Relaxed structures: LiAgCSe3

Hydrostatic pressure was applied to LiAgCSe3. The atoms and the lattice relaxed at each pressure.

LiAgCSe3 (Cc), at 1.5 GPa, relaxed in PBEsol (GPAW):
{"group": "Cc", "cell": {"a": 10.701, "b": 6.277, "c": 7.688, "beta": 113.57}, "sites": [["Ag", "4a", 0.1457, 0.352, 0.2387], ["C", "4a", 0.001, 0.1411, 0.7925], ["Li", "4a", 0.3366, 0.1373, 0.5581], ["Se", "4a", 0.1583, 0.0535, 0.7649], ["Se", "4a", 0.3677, 0.4533, 0.7855], ["Se", "4a", 0.4907, 0.0727, 0.3604]]}

LiAgCSe3 (Cc), at 3 GPa, relaxed in PBEsol (GPAW):
{"group": "Cc", "cell": {"a": 10.619, "b": 6.225, "c": 7.551, "beta": 113.71}, "sites": [["Ag", "4a", 0.1461, 0.3473, 0.2392], ["C", "4a", 0.0009, 0.1465, 0.7916], ["Li", "4a", 0.3354, 0.1412, 0.5568], ["Se", "4a", 0.1595, 0.06, 0.7637], ["Se", "4a", 0.3683, 0.4559, 0.7875], ["Se", "4a", 0.4897, 0.0662, 0.3613]]}

LiAgCSe3 (Cc), at 6 GPa, relaxed in PBEsol (GPAW):
{"group": "Cc", "cell": {"a": 10.501, "b": 6.134, "c": 7.339, "beta": 114.0}, "sites": [["Ag", "4a", 0.1464, 0.3375, 0.2408], ["C", "4a", 0.0006, 0.1575, 0.7897], ["Li", "4a", 0.3343, 0.144, 0.5558], ["Se", "4a", 0.1615, 0.0728, 0.7624], ["Se", "4a", 0.3682, 0.4628, 0.7861], ["Se", "4a", 0.489, 0.0537, 0.3652]]}
